Relaxed structures: ZrNBr

In a sheet of ZrNBr, one N atom in 8 was replaced by C or P. All runs used one cell of 24 atoms, in which the atoms and the in-plane lattice relaxed.

A sheet of ZrNBr, relaxed in LDA (VASP):
24
Lattice="0 -8.1387 0 7.1318 4.0693 0 0 0 18.9412" pbc="T T F"
Br 0 -4.069 6.531
Br 3.566 -4.069 6.531
Br 0 0 6.531
Br 3.566 0 6.531
Zr 1.783 -4.069 8.593
Zr 5.349 -4.069 8.593
Zr 1.783 0 8.593
Zr 5.349 0 8.593
N 1.783 -6.104 9.193
N 1.783 -2.035 9.193
N 5.349 -2.035 9.193
N 5.349 2.035 9.193
N 0 -4.069 9.749
N 3.566 -4.069 9.749
N 0 0 9.749
N 3.566 0 9.749
Zr 0 -6.104 10.348
Zr 0 -2.035 10.348
Zr 3.566 -2.035 10.348
Zr 3.566 2.035 10.348
Br 1.783 -6.104 12.41
Br 1.783 -2.035 12.41
Br 5.349 -2.035 12.41
Br 5.349 2.035 12.41

C substituting for N in a sheet of ZrNBr, 1 in 8, spin-polarized, relaxed in LDA (VASP):
24
Lattice="0 -8.185 0 7.1253 4.0925 0 0 0 18.9412" pbc="T T F"
Br 0 -4.092 6.528
Br 3.542 -4.092 6.517
Br 0 0 6.538
Br 3.583 0 6.517
Zr 1.789 -4.092 8.583
Zr 5.339 -4.092 8.594
Zr 1.786 0 8.594
Zr 5.337 0 8.583
N 1.783 -6.131 9.176
N 1.783 -2.054 9.176
N 5.342 -2.038 9.176
N 5.342 2.038 9.176
N 0 -4.092 9.752
N 3.557 -4.092 9.759
C 0 0 9.819
N 3.569 0 9.759
Zr 3.563 -2.046 10.346
Zr 3.563 2.046 10.346
Zr 0 -6.122 10.358
Zr 0 -2.063 10.358
Br 1.792 -6.084 12.409
Br 1.792 -2.101 12.409
Br 5.333 -1.992 12.409
Br 5.333 1.992 12.409

P substituting for N in a sheet of ZrNBr, 1 in 8, relaxed in LDA (VASP):
24
Lattice="0 -8.5161 0 7.0897 4.258 0 0 0 18.9412" pbc="T T F"
Br 0 -4.258 6.442
Br 3.629 -4.258 6.521
Br 3.461 0 6.521
Br 0 0 6.663
Zr 1.835 -4.258 8.498
Zr 5.255 0 8.498
Zr 5.317 -4.258 8.703
Zr 1.773 0 8.703
N 1.776 -6.357 9.121
N 1.776 -2.159 9.121
N 5.314 -2.099 9.121
N 5.314 2.099 9.121
N 0 -4.258 9.529
N 3.547 -4.258 9.757
N 3.543 0 9.757
Zr 0 -6.125 10.328
Zr 0 -2.391 10.328
Zr 3.545 -2.129 10.28
Zr 3.545 2.129 10.28
P 0 0 10.579
Br 1.82 -6.031 12.356
Br 1.82 -2.485 12.356
Br 5.27 -1.773 12.356
Br 5.27 1.773 12.356
